Relaxed structures from a DFT study of interstitial Al in LiNbO3 (R3c)

They can include metastable forms and reference structures, such as a clean host or a free molecule. Learned potentials proposed many of the starting structures, and made any amorphous part.

A periodic cell (AlLi16Nb16O48, charge +3), relaxed in r2SCAN:
81
Lattice="-5.1376 -8.8986 0 -10.2753 0 0 -5.1376 -2.9662 -9.2559" pbc="T T T"
Li -5.146 -3.005 -9.19
Li -10.28 -2.987 -8.817
Nb -15.425 -6.003 -8.559
Nb -17.96 -10.43 -8.54
Nb -12.873 -10.424 -8.536
Nb -10.284 -5.97 -8.491
O -9.369 -10.643 -7.701
O -17.293 -8.891 -7.683
O -12.186 -8.88 -7.689
O -14.443 -7.36 -7.662
O -9.308 -7.357 -7.688
O -6.842 -6.183 -7.693
O -11.982 -6.139 -7.703
O -14.745 -4.462 -7.689
O -6.724 -2.901 -7.715
O -14.52 -10.627 -7.606
O -9.602 -4.441 -7.625
O -11.832 -2.886 -7.628
Li -10.293 -8.998 -7.093
Li -15.435 -8.969 -6.96
Li -7.692 -4.494 -6.953
Li -12.856 -4.461 -6.949
Nb -7.701 -7.458 -6.265
Nb -12.915 -7.441 -6.27
Nb -5.143 -3.055 -6.273
Nb -10.272 -3.008 -6.138
O -11.005 -10.384 -5.441
O -8.691 -8.866 -5.388
O -11.19 -7.622 -5.393
O -6.158 -4.399 -5.391
O -13.756 -3.21 -5.376
O -16.11 -10.36 -5.309
O -13.856 -8.803 -5.337
O -16.322 -7.658 -5.347
O -13.553 -5.921 -5.333
O -8.387 -5.945 -5.344
O -11.281 -4.378 -5.303
O -8.597 -3.182 -5.278
Li -15.452 -5.977 -4.667
Li -12.859 -1.567 -4.681
Li -7.707 -1.511 -4.671
Li -10.284 -5.97 -4.617
Nb -10.323 -8.936 -4.156
Nb -15.43 -8.921 -3.95
Nb -12.851 -4.488 -3.927
Nb -7.685 -4.537 -3.932
O -11.923 -9.17 -3.064
O -14.73 -7.362 -3.062
O -6.697 -5.885 -3.06
O -12.191 -2.939 -3.052
O -9.271 -1.414 -3.065
O -6.847 -9.12 -3.039
O -9.666 -7.522 -3.019
O -11.892 -5.846 -3.023
O -9.359 -4.734 -3.041
O -4.312 -4.471 -3.001
O -6.834 -3.031 -2.991
O -4.324 -1.502 -2.997
Li -12.82 -7.48 -2.371
Li -10.287 -3.071 -2.352
Li -7.752 -7.424 -2.348
Al -5.14 -2.999 -2.173
Nb -7.811 -1.512 -1.65
Li -10.297 -8.952 -1.641
Nb -5.127 -6.051 -1.616
Nb -10.289 -5.982 -1.609
Nb -2.524 -1.478 -1.643
O -5.78 -4.348 -0.86
O -3.674 -2.885 -0.862
O -5.979 -1.737 -0.866
O -8.728 -2.912 -0.762
O -13.526 -8.913 -0.72
O -8.506 -8.912 -0.74
O -11.217 -7.447 -0.743
O -6.141 -7.333 -0.719
O -13.733 -6.178 -0.74
O -8.612 -6.183 -0.742
O -10.98 -4.455 -0.739
O -11.204 -1.709 -0.709
Li -12.876 -4.487 -0.061
Li -7.684 -4.506 -0.089

A periodic cell (AlLi16Nb16O48, charge +1), relaxed in r2SCAN:
81
Lattice="-5.1376 -8.8986 0 -10.2753 0 0 -5.1376 -2.9662 -9.2559" pbc="T T T"
Nb -7.908 -4.597 -8.808
Nb -10.229 -6.008 -8.737
Nb -15.293 -5.937 -8.705
Nb -12.867 -10.313 -8.604
Nb -18.009 -10.382 -8.55
O -14.527 -10.594 -7.719
O -9.43 -10.577 -7.702
O -12.134 -8.886 -7.672
O -17.313 -8.829 -7.711
O -14.439 -7.295 -7.729
O -9.236 -7.293 -7.737
O -11.974 -6.158 -7.68
O -6.851 -5.959 -7.735
O -14.775 -4.392 -7.737
O -6.883 -2.991 -7.689
O -11.864 -2.846 -7.681
O -9.512 -4.37 -7.563
Li -15.392 -8.895 -6.965
Li -10.26 -8.895 -6.958
Li -12.813 -4.483 -6.997
Li -7.745 -4.319 -6.376
Nb -7.725 -7.4 -6.262
Nb -12.789 -7.338 -6.297
Nb -5.149 -2.986 -6.275
Nb -10.3 -2.969 -6.228
O -16.105 -10.284 -5.421
O -10.966 -10.334 -5.403
O -8.703 -8.768 -5.41
O -13.852 -8.745 -5.424
O -16.319 -7.559 -5.417
O -11.155 -7.606 -5.366
O -13.556 -5.856 -5.384
O -11.289 -4.355 -5.398
O -13.774 -3.163 -5.4
O -8.374 -5.865 -5.337
O -6.159 -4.301 -5.316
O -8.659 -3.132 -5.243
Li -17.977 -10.388 -4.799
Li -12.869 -10.332 -4.717
Li -15.42 -5.93 -4.673
Li -10.267 -5.938 -4.685
Nb -15.379 -8.896 -4.003
Nb -10.246 -8.921 -3.96
Nb -12.863 -4.48 -3.964
Nb -7.705 -4.45 -3.815
O -12.14 -2.916 -3.171
O -11.938 -9.089 -3.065
O -6.779 -9.127 -3.101
O -14.736 -7.351 -3.085
O -9.589 -7.388 -3.06
O -11.855 -5.835 -3.061
O -4.249 -4.664 -3.072
O -4.062 -1.357 -3.12
O -9.249 -1.339 -3.078
O -6.756 -5.879 -3.023
O -9.4 -4.622 -2.996
O -6.962 -2.935 -2.985
Li -12.871 -7.408 -2.351
Li -5.023 -2.969 -2.397
Li -10.311 -2.917 -2.402
Li -7.696 -7.544 -2.333
Al -2.482 -1.546 -2.162
Nb -10.325 -5.968 -1.652
Nb -5.159 -5.999 -1.654
Nb -7.656 -1.421 -1.669
O -3.501 -2.857 -0.963
O -8.353 -9.045 -0.754
O -11.308 -7.319 -0.756
O -13.76 -6.165 -0.758
O -5.85 -4.449 -0.79
O -8.71 -2.842 -0.794
O -11.336 -1.749 -0.817
O -13.545 -8.861 -0.744
O -6.152 -7.361 -0.738
O -8.617 -6.184 -0.744
O -10.979 -4.464 -0.71
O -6.021 -1.614 -0.716
Li -12.862 -4.57 -0.153
Li -10.314 -0.072 -0.169
Li -10.335 -8.834 -0.036
Li -7.676 -4.434 -0.024

A periodic cell (AlLi16Nb16O48, charge +2, atomic moments summing to 0.9 μB), relaxed in r2SCAN:
81
Lattice="-5.1376 -8.8986 0 -10.2753 0 0 -5.1376 -2.9662 -9.2559" pbc="T T T"
Nb -7.836 -4.549 -8.816
Nb -15.271 -5.96 -8.687
Nb -10.328 -6.05 -8.699
Nb -12.872 -10.281 -8.625
Nb -18.001 -10.386 -8.55
O -14.513 -10.604 -7.723
O -9.421 -10.587 -7.704
O -12.136 -8.867 -7.678
O -17.319 -8.824 -7.71
O -14.427 -7.315 -7.718
O -9.252 -7.27 -7.727
O -11.984 -6.151 -7.704
O -6.853 -5.958 -7.74
O -14.775 -4.404 -7.732
O -6.875 -2.997 -7.715
O -11.847 -2.851 -7.693
O -9.481 -4.404 -7.627
Li -15.406 -8.909 -6.97
Li -10.258 -8.908 -6.957
Li -12.824 -4.47 -6.99
Li -7.73 -4.355 -6.37
Nb -7.716 -7.406 -6.257
Nb -5.144 -2.985 -6.271
Nb -12.819 -7.384 -6.25
Nb -10.29 -2.968 -6.242
O -16.098 -10.304 -5.414
O -10.965 -10.334 -5.41
O -13.842 -8.774 -5.412
O -8.707 -8.768 -5.412
O -16.307 -7.577 -5.416
O -11.16 -7.599 -5.372
O -13.55 -5.872 -5.383
O -11.283 -4.35 -5.409
O -13.764 -3.171 -5.403
O -8.363 -5.876 -5.332
O -6.153 -4.299 -5.316
O -8.652 -3.15 -5.269
Li -17.984 -10.392 -4.82
Li -12.86 -10.365 -4.708
Li -15.424 -5.928 -4.68
Li -10.261 -5.935 -4.686
Nb -15.398 -8.906 -3.986
Nb -10.249 -8.918 -3.963
Nb -12.857 -4.465 -3.964
Nb -7.704 -4.453 -3.815
O -11.944 -9.094 -3.069
O -6.796 -9.11 -3.107
O -14.73 -7.358 -3.078
O -9.598 -7.386 -3.061
O -11.855 -5.829 -3.064
O -4.24 -4.657 -3.063
O -12.158 -2.908 -3.143
O -4.078 -1.359 -3.118
O -9.266 -1.345 -3.072
O -6.744 -5.87 -3.019
O -9.401 -4.621 -3.002
O -6.971 -2.931 -2.988
Li -5.035 -2.96 -2.394
Li -10.315 -2.926 -2.393
Li -7.709 -7.52 -2.344
Li -12.857 -7.413 -2.348
Al -2.507 -1.513 -2.174
Nb -10.341 -5.957 -1.664
Nb -5.136 -6.011 -1.668
Nb -7.657 -1.417 -1.674
O -3.521 -2.809 -0.888
O -8.339 -9.023 -0.774
O -11.306 -7.312 -0.758
O -13.757 -6.152 -0.751
O -8.616 -6.174 -0.751
O -5.85 -4.44 -0.77
O -8.717 -2.841 -0.791
O -11.342 -1.717 -0.805
O -13.537 -8.853 -0.75
O -6.137 -7.346 -0.735
O -10.978 -4.447 -0.714
O -6.03 -1.632 -0.709
Li -10.285 -0.055 -0.156
Li -10.331 -8.841 -0.057
Li -12.86 -4.55 -0.13
Li -7.707 -4.453 -0.051

A periodic cell (AlLi38Nb38O114, charge +3), relaxed in r2SCAN:
191
Lattice="7.7065 10.3818 4.6279 12.8441 -1.4831 -4.6279 -5.1376 11.8649 -4.6279" pbc="T T T"
Li 7.719 10.385 -9.228
O 8.388 8.952 -7.674
O 6.139 10.503 -7.683
O 8.617 11.7 -7.667
Li 10.27 8.879 -6.956
Li 5.153 8.892 -6.942
Li 7.69 13.347 -6.929
Nb 10.296 14.761 -6.272
Nb 10.29 5.911 -6.22
Nb 2.568 10.39 -6.163
Nb 7.697 10.372 -6.242
O 9.639 16.472 -5.508
O 9.283 4.552 -5.354
O 6.825 5.733 -5.354
O 4.468 7.468 -5.373
O 9.602 7.455 -5.353
O 6.723 9.012 -5.366
O 11.855 9.021 -5.375
O -0.896 10.194 -5.362
O 9.392 10.188 -5.352
O 7.047 11.922 -5.356
O 12.15 11.928 -5.371
O 6.825 14.637 -5.366
O 11.945 14.664 -5.365
O 12.175 3.009 -5.34
O 11.968 5.747 -5.333
O 1.581 9.003 -5.348
O 4.26 10.207 -5.346
O 1.874 11.93 -5.333
O 4.146 13.471 -5.343
O 9.303 13.492 -5.339
Li 12.842 7.427 -4.688
Li 7.73 16.301 -4.667
Li 12.839 16.335 -4.663
Li 10.273 2.955 -4.618
Li 2.576 7.399 -4.643
Li 7.712 7.399 -4.623
Li -0.008 11.866 -4.635
Li 5.145 11.861 -4.624
Li 10.277 11.859 -4.598
Nb 10.261 8.914 -3.958
Nb -2.588 13.359 -3.96
Nb 10.278 0.007 -3.922
Nb 7.718 4.445 -3.905
Nb 12.85 4.423 -3.939
Nb -0.01 8.877 -3.92
Nb 5.15 8.885 -3.92
Nb 7.697 13.346 -3.908
Nb 12.856 13.342 -3.917
Nb 2.566 13.362 -3.904
Nb 10.281 17.795 -3.879
Nb 15.422 17.766 -3.894
O 10.954 1.535 -3.05
O 3.575 3.09 -3.05
O 13.847 3.074 -3.064
O 3.254 5.984 -3.068
O 0.984 7.511 -3.068
O 11.325 7.5 -3.091
O 3.464 8.705 -3.074
O 13.782 8.7 -3.059
O 0.66 10.437 -3.062
O 5.83 10.434 -3.051
O -1.585 12.004 -3.054
O 13.847 11.966 -3.052
O 8.399 14.898 -3.068
O -1.879 14.955 -3.077
O 11.261 16.422 -3.075
O 8.593 17.629 -3.079
O 13.719 17.611 -3.066
O 8.617 -0.189 -3.013
O 5.837 1.54 -3.038
O 8.722 3.082 -3.043
O 6.039 4.271 -3.033
O 11.209 4.282 -3.028
O 13.732 5.927 -3.013
O 8.398 5.982 -3.034
O 6.154 7.528 -3.047
O -1.686 8.693 -3.041
O 8.624 8.707 -3.041
O 16.053 10.303 -3.02
O 10.967 10.412 -3.04
O 3.559 11.989 -3.042
O 8.708 11.986 -3.041
O 16.305 13.107 -3.044
O 0.883 13.181 -3.047
O 6.022 13.166 -3.034
O 11.175 13.151 -3.043
O 3.239 14.909 -3.033
O 13.533 14.878 -3.044
O 6.126 16.43 -3.046
O 16.402 16.414 -3.024
O 0.951 16.465 -3.024
O 3.454 17.613 -3.045
O 10.962 19.336 -3.039
Li 2.558 10.363 -2.429
Li 12.859 10.382 -2.351
Li 7.717 1.482 -2.305
Li 0.009 5.912 -2.32
Li 5.143 5.937 -2.327
Li 10.269 5.917 -2.31
Li 7.712 10.377 -2.317
Li 0.01 14.834 -2.311
Li 5.126 14.835 -2.304
Li 10.277 14.813 -2.334
Li 15.423 14.806 -2.3
Li 7.7 19.293 -2.316
Al 15.417 5.949 -2.175
Nb 2.579 7.369 -1.658
Nb 12.74 7.43 -1.66
Nb 18.052 7.473 -1.656
Li 15.395 8.893 -1.652
Nb -0.056 11.881 -1.657
Nb -0.016 2.945 -1.62
Nb 5.142 2.985 -1.598
Nb 10.272 2.96 -1.59
Nb 7.721 7.41 -1.608
Nb 5.147 11.865 -1.624
Nb 10.293 11.857 -1.61
Nb 15.409 11.868 -1.609
Nb 2.568 16.321 -1.594
Nb 7.697 16.303 -1.611
Nb 12.863 16.305 -1.602
Nb 5.142 20.75 -1.599
O 16.891 6.061 -0.885
O 14.583 7.214 -0.886
O 1.58 6.033 -0.762
O 4.246 7.245 -0.762
O 1.846 8.941 -0.815
O 4.159 10.449 -0.758
O 19.537 10.472 -0.751
O 1.675 11.698 -0.774
O 1.898 0.067 -0.721
O 4.148 1.619 -0.731
O 1.668 2.778 -0.742
O 6.814 2.798 -0.723
O 4.438 4.521 -0.707
O 9.599 4.511 -0.731
O 11.867 6.041 -0.741
O 6.705 6.065 -0.706
O 9.4 7.233 -0.74
O 12.171 8.927 -0.714
O 17.185 8.923 -0.745
O 7.035 8.952 -0.74
O 14.479 10.404 -0.745
O 9.28 10.499 -0.717
O 6.808 11.681 -0.731
O 11.977 11.655 -0.739
O 17.089 11.661 -0.747
O 4.448 13.38 -0.721
O 9.6 13.385 -0.729
O 14.722 13.37 -0.71
O 6.703 14.942 -0.734
O 11.851 14.949 -0.743
O 1.563 14.959 -0.733
O 4.235 16.13 -0.708
O 9.375 16.123 -0.744
O 7.02 17.85 -0.746
O 1.884 17.878 -0.739
O 4.127 19.408 -0.721
O 1.644 20.603 -0.704
Li 2.538 4.441 -0.052
Li 5.163 8.865 -0.061
Li 7.711 4.453 0.012
Li 10.27 8.893 0.033
Li 7.707 13.341 0.004
Li 2.563 13.361 -0.003
Li 12.835 13.351 0.013
Li 5.139 17.794 0.011
Li 15.427 8.932 0.415
Nb 2.529 10.383 0.475
Nb 5.147 5.945 0.683
Nb 10.268 5.925 0.716
Nb 7.723 10.371 0.684
Nb 12.857 10.395 0.724
Nb 5.144 14.82 0.704
Nb 10.27 14.812 0.689
O 3.407 5.97 1.609
O 5.809 7.494 1.566
O 10.947 7.477 1.584
O 3.38 8.919 1.62
O 8.681 9.023 1.595
O 13.857 9.021 1.598
O 5.973 10.187 1.551
O 11.185 10.197 1.586
O 8.378 11.9 1.586
O 6.134 13.456 1.581
O 8.601 14.625 1.58
O 5.818 16.349 1.601
Li 7.712 7.399 2.325
Li 5.12 11.886 2.283
Li 10.285 11.865 2.31

A periodic cell (AlLi38Nb38O114, charge +1), relaxed in r2SCAN:
191
Lattice="7.7065 10.3818 4.6279 12.8441 -1.4831 -4.6279 -5.1376 11.8649 -4.6279" pbc="T T T"
O 8.363 8.97 -7.718
O 5.975 10.365 -7.677
O 8.552 11.667 -7.7
Li 10.277 8.896 -6.923
Li 7.716 13.327 -6.91
Li 5.126 9.026 -6.353
Nb 10.26 14.786 -6.273
Nb 10.289 5.935 -6.231
Nb 2.55 10.404 -6.186
Nb 7.722 10.372 -6.243
O 12.145 3.01 -5.352
O 9.284 4.574 -5.377
O 6.825 5.759 -5.395
O 9.594 7.484 -5.367
O 11.851 9.015 -5.359
O -0.89 10.228 -5.35
O 9.37 10.196 -5.365
O 7.008 11.91 -5.392
O 12.167 11.915 -5.35
O 1.869 11.969 -5.352
O 9.276 13.429 -5.374
O 4.142 13.476 -5.363
O 6.814 14.647 -5.352
O 11.948 14.612 -5.387
O 9.58 16.325 -5.395
O 11.951 5.759 -5.339
O 4.493 7.48 -5.322
O 1.57 9.033 -5.338
O 6.706 9.047 -5.298
O 4.204 10.232 -5.242
Li 12.863 16.2 -4.765
Li 10.266 3.007 -4.633
Li 2.584 7.408 -4.636
Li 7.712 7.422 -4.635
Li 12.861 7.424 -4.609
Li 10.285 11.85 -4.617
Li 0 11.883 -4.584
Li 5.137 11.884 -4.61
Li 7.721 16.311 -4.601
Nb 12.656 19.145 -4.152
Nb 10.349 17.74 -4.077
Nb 15.546 17.8 -4.06
Nb 10.252 0.084 -3.943
Nb 12.852 4.439 -3.914
Nb 7.713 4.453 -3.931
Nb -0.007 8.892 -3.909
Nb 10.291 8.878 -3.916
Nb -2.594 13.321 -3.931
Nb 7.715 13.333 -3.926
Nb 2.569 13.354 -3.913
Nb 12.844 13.356 -3.936
Nb 5.144 8.888 -3.805
O 5.837 1.54 -3.052
O 3.574 3.083 -3.059
O 8.724 3.088 -3.066
O 13.829 3.054 -3.055
O 6.042 4.261 -3.06
O 3.244 5.986 -3.051
O 8.407 5.988 -3.058
O 10.966 10.434 -3.055
O 8.711 11.968 -3.052
O 13.849 11.984 -3.056
O 6.031 13.143 -3.056
O -1.895 14.864 -3.068
O 3.272 14.901 -3.053
O 13.538 14.92 -3.082
O 0.998 16.418 -3.052
O 6.131 16.427 -3.052
O 11.325 16.431 -3.083
O 16.385 16.452 -3.055
O 13.707 17.789 -3.085
O 8.605 -0.166 -3.038
O 10.993 1.521 -3.016
O 11.173 4.262 -3.042
O 13.555 5.965 -3.029
O 0.978 7.533 -3.029
O 6.132 7.501 -3.006
O 11.291 7.525 -3.038
O -1.694 8.734 -3.048
O 3.443 8.719 -3.008
O 8.612 8.701 -3.048
O 13.768 8.694 -3.042
O 0.681 10.447 -3.042
O 5.849 10.429 -2.991
O 16.119 10.415 -3.042
O -1.594 11.986 -3.038
O 3.562 11.999 -3.037
O 0.893 13.173 -3.035
O 11.184 13.179 -3.045
O 16.338 13.15 -3.048
O 8.396 14.853 -3.042
O 3.469 17.632 -3.037
O 8.616 17.597 -2.999
O 11.045 19.375 -2.912
Li 15.506 5.931 -2.378
Li 7.719 1.505 -2.292
Li -0.004 5.922 -2.299
Li 5.131 5.903 -2.31
Li 10.295 5.931 -2.303
Li 2.568 10.392 -2.291
Li 7.735 10.363 -2.3
Li 12.856 10.363 -2.333
Li -0.005 14.82 -2.315
Li 5.183 14.837 -2.299
Li 10.273 14.833 -2.315
Li 15.43 14.837 -2.339
Li 7.764 19.254 -2.333
Nb 15.415 11.903 -1.679
Nb 7.772 16.396 -1.67
Nb 5.211 20.819 -1.68
Nb 5.14 2.948 -1.611
Nb -0.015 2.953 -1.602
Nb 10.277 2.986 -1.587
Nb 2.553 7.392 -1.6
Nb 7.735 7.388 -1.598
Nb 12.869 7.397 -1.601
Nb 0.015 11.857 -1.598
Nb 5.147 11.884 -1.598
Nb 10.283 11.858 -1.614
Nb 2.588 16.292 -1.613
Nb 12.832 16.3 -1.607
O 17.063 6.048 -0.935
O 1.879 0.05 -0.756
O 4.454 4.498 -0.756
O 4.242 7.209 -0.76
O 7.049 8.946 -0.75
O 4.142 10.502 -0.756
O 14.419 10.526 -0.752
O 4.152 19.418 -0.77
O 1.512 20.527 -0.79
O 4.138 1.595 -0.734
O 1.667 2.775 -0.741
O 6.816 2.799 -0.733
O 9.59 4.515 -0.721
O 1.561 6.025 -0.73
O 6.74 6.021 -0.743
O 11.877 6.043 -0.725
O 9.418 7.227 -0.736
O 14.556 7.26 -0.712
O 17.325 8.776 -0.704
O 1.892 8.932 -0.709
O 12.185 8.943 -0.736
O 9.295 10.5 -0.735
O 19.545 10.471 -0.723
O 17.091 11.634 -0.729
O 1.678 11.672 -0.719
O 6.814 11.693 -0.712
O 11.962 11.684 -0.74
O 4.452 13.416 -0.732
O 9.608 13.401 -0.732
O 14.746 13.405 -0.747
O 1.586 14.942 -0.735
O 6.7 14.985 -0.736
O 11.878 14.961 -0.724
O 9.406 16.116 -0.729
O 4.244 16.154 -0.717
O 1.882 17.829 -0.73
O 7.028 17.878 -0.716
Li 5.146 8.875 -0.166
Li 2.572 4.427 -0.013
Li 7.71 4.44 0.011
Li 10.288 8.893 -0.032
Li 15.359 8.972 -0.047
Li 2.587 13.345 -0.01
Li 12.85 13.348 0.018
Li 7.709 13.37 -0.026
Li 5.191 17.775 -0.008
Nb 5.146 5.897 0.681
Nb 10.284 5.932 0.721
Nb 2.605 10.353 0.714
Nb 7.711 10.376 0.705
Nb 12.894 10.39 0.671
Nb 5.215 14.84 0.671
Nb 10.255 14.823 0.715
O 5.856 7.46 1.485
O 3.469 5.72 1.555
O 10.991 7.472 1.584
O 3.647 9.014 1.552
O 8.712 9.009 1.564
O 13.874 9.03 1.57
O 6.046 10.159 1.585
O 11.185 10.212 1.567
O 8.39 11.907 1.594
O 6.14 13.454 1.585
O 8.596 14.647 1.599
O 5.824 16.391 1.587
Li 7.679 7.425 2.263
Li 5.156 11.787 2.319
Li 10.276 11.893 2.305
Al 5.22 8.813 2.501
Li 7.68 10.334 4.486

A periodic cell (AlLi16Nb16O48, charge +3), relaxed in HSE06:
81
Lattice="-5.1376 -8.8986 0 -10.2753 0 0 -5.1376 -2.9662 -9.2559" pbc="T T T"
Li -5.148 -3.004 -9.215
Li -10.27 -2.98 -8.829
Nb -17.963 -10.433 -8.535
Nb -12.868 -10.416 -8.53
Nb -15.429 -6.002 -8.548
Nb -10.285 -5.975 -8.488
O -9.33 -10.677 -7.699
O -17.346 -8.917 -7.669
O -12.236 -8.899 -7.678
O -9.298 -7.305 -7.678
O -11.937 -6.177 -7.691
O -6.796 -6.225 -7.677
O -14.801 -4.478 -7.683
O -6.715 -2.845 -7.71
O -14.478 -10.657 -7.602
O -14.433 -7.299 -7.646
O -9.647 -4.462 -7.625
O -11.823 -2.835 -7.626
Li -10.294 -8.997 -7.114
Li -15.434 -8.967 -6.984
Li -12.857 -4.461 -6.975
Li -7.688 -4.494 -6.981
Nb -7.706 -7.464 -6.251
Nb -12.915 -7.437 -6.256
Nb -5.144 -3.052 -6.266
Nb -10.27 -3.008 -6.142
O -10.954 -10.398 -5.432
O -8.709 -8.812 -5.369
O -11.231 -7.665 -5.375
O -6.165 -4.347 -5.391
O -13.797 -3.237 -5.376
O -16.053 -10.38 -5.302
O -13.869 -8.75 -5.333
O -16.366 -7.697 -5.335
O -8.333 -5.964 -5.339
O -13.501 -5.939 -5.327
O -11.295 -4.319 -5.3
O -8.642 -3.22 -5.272
Li -15.45 -5.977 -4.697
Li -12.855 -1.564 -4.709
Li -7.71 -1.513 -4.701
Li -10.286 -5.964 -4.645
Nb -10.336 -8.94 -4.145
Nb -15.432 -8.926 -3.944
Nb -12.849 -4.469 -3.92
Nb -7.677 -4.539 -3.927
O -11.894 -9.192 -3.064
O -14.784 -7.385 -3.055
O -6.69 -5.842 -3.061
O -12.228 -2.949 -3.051
O -9.256 -1.359 -3.055
O -6.802 -9.162 -3.029
O -9.708 -7.546 -3.023
O -11.886 -5.781 -3.019
O -9.311 -4.768 -3.036
O -4.284 -4.484 -2.999
O -6.857 -3.053 -2.988
O -4.331 -1.478 -2.988
Li -12.821 -7.467 -2.397
Li -7.751 -7.431 -2.374
Li -10.283 -3.071 -2.369
Al -5.141 -3.003 -2.164
Li -10.302 -8.952 -1.663
Nb -10.283 -5.983 -1.605
Nb -5.125 -6.048 -1.621
Nb -7.808 -1.514 -1.65
Nb -2.534 -1.481 -1.64
O -5.743 -4.365 -0.858
O -3.682 -2.853 -0.862
O -6.009 -1.766 -0.863
O -8.739 -2.852 -0.755
O -13.471 -8.939 -0.719
O -8.458 -8.927 -0.745
O -11.227 -7.393 -0.742
O -6.145 -7.27 -0.716
O -13.778 -6.213 -0.737
O -8.653 -6.215 -0.736
O -10.922 -4.48 -0.728
O -11.263 -1.745 -0.699
Li -12.869 -4.495 -0.079
Li -7.692 -4.501 -0.103

A periodic cell (AlLi16Nb16O48, charge +1), relaxed in HSE06:
81
Lattice="-5.1376 -8.8986 0 -10.2753 0 0 -5.1376 -2.9662 -9.2559" pbc="T T T"
Nb -7.918 -4.605 -8.813
Nb -10.195 -5.998 -8.732
Nb -15.302 -5.919 -8.697
Nb -12.88 -10.327 -8.596
Nb -18.008 -10.382 -8.544
O -6.856 -5.957 -7.764
O -14.494 -10.609 -7.708
O -9.387 -10.614 -7.693
O -12.191 -8.92 -7.663
O -17.366 -8.846 -7.706
O -9.236 -7.254 -7.726
O -14.444 -7.231 -7.725
O -11.935 -6.206 -7.657
O -14.811 -4.41 -7.73
O -6.887 -2.982 -7.714
O -11.852 -2.794 -7.681
O -9.523 -4.368 -7.582
Li -15.395 -8.883 -6.979
Li -10.265 -8.903 -6.98
Li -12.794 -4.487 -7.022
Li -7.736 -4.313 -6.375
Nb -7.733 -7.395 -6.259
Nb -12.782 -7.334 -6.299
Nb -5.145 -2.987 -6.266
Nb -10.288 -2.967 -6.226
O -10.92 -10.356 -5.407
O -16.052 -10.306 -5.416
O -13.869 -8.69 -5.415
O -8.717 -8.71 -5.405
O -16.366 -7.587 -5.422
O -11.202 -7.642 -5.353
O -13.495 -5.871 -5.372
O -11.289 -4.294 -5.398
O -13.816 -3.199 -5.396
O -8.335 -5.877 -5.34
O -6.163 -4.256 -5.314
O -8.687 -3.157 -5.247
Li -17.973 -10.385 -4.831
Li -12.868 -10.324 -4.74
Li -15.413 -5.933 -4.695
Li -10.268 -5.938 -4.709
Nb -15.369 -8.893 -4
Nb -10.25 -8.917 -3.953
Nb -12.859 -4.489 -3.956
Nb -7.703 -4.454 -3.813
O -12.182 -2.937 -3.171
O -11.897 -9.141 -3.054
O -6.742 -9.147 -3.113
O -14.789 -7.368 -3.076
O -9.638 -7.412 -3.054
O -11.837 -5.782 -3.053
O -4.201 -4.696 -3.064
O -9.242 -1.288 -3.077
O -4.063 -1.314 -3.128
O -6.734 -5.818 -3.016
O -9.352 -4.668 -2.991
O -7.022 -2.959 -2.971
Li -7.694 -7.539 -2.358
Li -12.866 -7.407 -2.372
Li -5.026 -2.975 -2.415
Li -10.306 -2.924 -2.422
Al -2.482 -1.543 -2.16
Nb -7.659 -1.425 -1.659
Nb -10.317 -5.966 -1.637
Nb -5.161 -5.997 -1.637
O -3.529 -2.835 -0.935
O -11.318 -7.266 -0.751
O -5.796 -4.469 -0.773
O -8.737 -2.785 -0.78
O -11.355 -1.771 -0.795
O -8.338 -9.06 -0.724
O -13.492 -8.877 -0.743
O -6.166 -7.31 -0.737
O -13.8 -6.197 -0.747
O -8.654 -6.231 -0.734
O -10.923 -4.48 -0.714
O -6.07 -1.659 -0.707
Li -15.451 -8.96 -0.199
Li -12.847 -4.583 -0.174
Li -10.356 -8.831 -0.056
Li -7.668 -4.423 -0.034

A periodic cell (AlLi16Nb16O48, charge +2, net moment 1 μB), relaxed in HSE06:
81
Lattice="-5.1376 -8.8986 0 -10.2753 0 0 -5.1376 -2.9662 -9.2559" pbc="T T T"
Li -5.155 -3.004 -9.22
Li -10.238 -2.996 -8.826
Nb -15.442 -5.997 -8.556
Nb -17.959 -10.428 -8.533
Nb -12.873 -10.435 -8.546
Nb -10.26 -5.994 -8.522
O -9.328 -10.68 -7.697
O -17.334 -8.925 -7.655
O -12.248 -8.897 -7.688
O -14.437 -7.295 -7.657
O -9.289 -7.319 -7.67
O -11.931 -6.174 -7.727
O -6.801 -6.226 -7.677
O -14.806 -4.474 -7.685
O -6.716 -2.846 -7.701
O -14.482 -10.657 -7.601
O -9.646 -4.473 -7.63
O -11.822 -2.85 -7.645
Li -10.314 -9.002 -7.132
Li -15.415 -8.968 -6.983
Li -12.849 -4.483 -6.981
Li -7.693 -4.498 -6.974
Nb -12.898 -7.434 -6.284
Nb -5.141 -3.055 -6.263
Nb -7.71 -7.472 -6.244
Nb -10.275 -3.023 -6.161
O -10.953 -10.397 -5.432
O -8.697 -8.82 -5.361
O -11.204 -7.662 -5.394
O -13.498 -5.926 -5.351
O -6.165 -4.348 -5.386
O -13.799 -3.229 -5.373
O -16.079 -10.41 -5.324
O -13.817 -8.727 -5.333
O -16.356 -7.702 -5.343
O -8.33 -5.97 -5.339
O -11.309 -4.335 -5.299
O -8.646 -3.226 -5.284
Li -15.432 -5.999 -4.672
Li -12.853 -1.566 -4.695
Li -7.717 -1.517 -4.712
Li -10.285 -5.957 -4.642
Nb -10.343 -8.93 -4.139
Nb -15.418 -8.968 -4.007
Nb -12.845 -4.485 -3.926
Nb -7.681 -4.534 -3.918
O -11.893 -9.175 -3.069
O -9.233 -1.381 -3.07
O -6.877 -9.158 -2.981
O -9.705 -7.542 -3.016
O -14.786 -7.302 -3.014
O -11.885 -5.797 -3.02
O -6.724 -5.831 -3.045
O -9.327 -4.761 -3.04
O -4.282 -4.483 -3
O -12.236 -2.968 -3.044
O -6.864 -3.047 -2.992
O -4.337 -1.472 -2.984
Li -12.853 -7.462 -2.406
Li -7.753 -7.44 -2.355
Li -10.294 -3.059 -2.368
Al -5.135 -3.008 -2.154
Nb -2.513 -1.43 -1.685
Li -10.314 -8.961 -1.645
Nb -5.094 -6.089 -1.641
Nb -10.283 -5.982 -1.604
Nb -7.819 -1.512 -1.649
O -5.742 -4.353 -0.863
O -6.029 -1.742 -0.873
O -8.743 -2.854 -0.756
O -3.703 -2.837 -0.847
O -13.48 -8.932 -0.719
O -8.484 -8.91 -0.711
O -11.232 -7.387 -0.744
O -6.155 -7.269 -0.697
O -13.76 -6.201 -0.702
O -8.658 -6.201 -0.735
O -10.932 -4.479 -0.73
O -11.26 -1.756 -0.7
Li -12.882 -4.466 -0.105
Li -7.658 -4.501 -0.094
